Crystal record: Al5P2As2Sb (Imm2)

The starting structure is that of AlAs (F-43m), with 2/5 of the As replaced by P and 1/5 of the As replaced by Sb in one ordered arrangement.

The geometry is from PBEsol (our DFT code, 420 eV cutoff) under symmetry constraints. Single-point runs followed with the hybrid HSE06+D3(BJ) (our DFT code). Values from the machine-learned potential PET-MAD-S 1.6 follow a separate relaxation.

Computing times, on virtual CPUs of a shared Intel Xeon (Granite Rapids) server
Method | k-points | One run
PBEsol (our DFT code) | 7×7×7 | 3.4 min on 1 CPU
r2SCAN (VASP) | 7×7×7 | not given
HSE06+D3(BJ) (our DFT code) | 4×4×4 | 5.2 min on 2 CPUs
PET-MAD-S 1.6 | n/a | under 1 s on 1 CPU
One run is the wall time to compute the 10-atom cell from scratch, at fixed geometry with those k-points, plus any analysis of its bands, orbitals and charges, which differs between methods.

The formation energy's elemental references include orthorhombic P.

The crystal is orthorhombic (Imm2). Its primitive cell in extended XYZ format, in Å:
10
Lattice="0 -4.0233 0 -4.0244 0 0 2.0122 -2.0117 -14.1917" pbc="T T T"
Al 0 -4.023 -0.096
Al -2.012 -2.012 -2.714
Al 0 -4.023 -5.538
Al -2.012 -2.012 -8.371
Al 0 -4.023 -11.665
P -2.012 -4.023 -1.403
P -2.012 -4.023 -12.979
As 0 -2.012 -4.126
As -2.012 -4.023 -6.954
Sb 0 -2.012 -10.017

Property | PBEsol | HSE06+D3(BJ) | PET-MAD-S 1.6
Band gap (eV) | 0.86 | 1.56 | n/a
Formation energy (eV/atom) | −0.398 | n/a | −0.558
Volume per atom (Å³) | 22.98 | n/a | 23.12
Bulk modulus (GPa) | 73 | n/a | 68

In PBEsol the gap is indirect; the valence edge is mainly Sb p and Al p.

At 0 K, PBEsol finds no imaginary vibration at the zone centre.